Relaxed structures: CaCuSb

In CaCuSb, every Ca atom was replaced by Mg, Sr or Ba. Each began in the structure of CaCuSb, and the atoms and the lattice relaxed within its symmetry.

CaCuSb (P63/mmc), relaxed in vdW-DF-cx (SIESTA):
{"group": "P6_3/mmc", "cell": {"a": 4.452, "c": 7.947}, "sites": [["Ca", "2a", 0, 0, 0], ["Cu", "2c", "1/3", "2/3", 0.25], ["Sb", "2d", "1/3", "2/3", 0.75]]}

MgCuSb (P63/mmc), unstable to distortion according to a learned potential, relaxed in PBEsol (VASP):
{"group": "P6_3/mmc", "cell": {"a": 4.331, "c": 7.395}, "sites": [["Cu", "2c", "1/3", "2/3", 0.25], ["Mg", "2a", 0, 0, 0], ["Sb", "2d", "1/3", "2/3", 0.75]]}

MgCuSb (P63/mmc), unstable to distortion according to a learned potential, relaxed in vdW-DF-cx (SIESTA):
{"group": "P6_3/mmc", "cell": {"a": 4.38, "c": 7.339}, "sites": [["Cu", "2c", "1/3", "2/3", 0.25], ["Mg", "2a", 0, 0, 0], ["Sb", "2d", "1/3", "2/3", 0.75]]}

SrCuSb (P63/mmc), relaxed in vdW-DF-cx (SIESTA):
{"group": "P6_3/mmc", "cell": {"a": 4.515, "c": 8.598}, "sites": [["Cu", "2c", "1/3", "2/3", 0.25], ["Sb", "2d", "1/3", "2/3", 0.75], ["Sr", "2a", 0, 0, 0]]}

BaCuSb (P63/mmc), relaxed in vdW-DF-cx (SIESTA):
{"group": "P6_3/mmc", "cell": {"a": 4.588, "c": 9.276}, "sites": [["Ba", "2a", 0, 0, 0], ["Cu", "2c", "1/3", "2/3", 0.25], ["Sb", "2d", "1/3", "2/3", 0.75]]}

SrCuSb (P63/mmc), held on the lattice of CaCuSb, relaxed in r2SCAN (VASP):
{"group": "P6_3/mmc", "cell": {"a": 4.438, "c": 8.253}, "sites": [["Cu", "2c", "1/3", "2/3", 0.25], ["Sb", "2d", "1/3", "2/3", 0.75], ["Sr", "2a", 0, 0, 0]]}

SrCuSb (P63/mmc), held on the lattice of CaCuSb, relaxed in PBEsol (VASP):
{"group": "P6_3/mmc", "cell": {"a": 4.41, "c": 8.059}, "sites": [["Cu", "2c", "1/3", "2/3", 0.25], ["Sb", "2d", "1/3", "2/3", 0.75], ["Sr", "2a", 0, 0, 0]]}

SrCuSb (P63/mmc), held on the lattice of CaCuSb, relaxed in vdW-DF-cx (SIESTA):
{"group": "P6_3/mmc", "cell": {"a": 4.452, "c": 7.948}, "sites": [["Cu", "2c", "1/3", "2/3", 0.25], ["Sb", "2d", "1/3", "2/3", 0.75], ["Sr", "2a", 0, 0, 0]]}
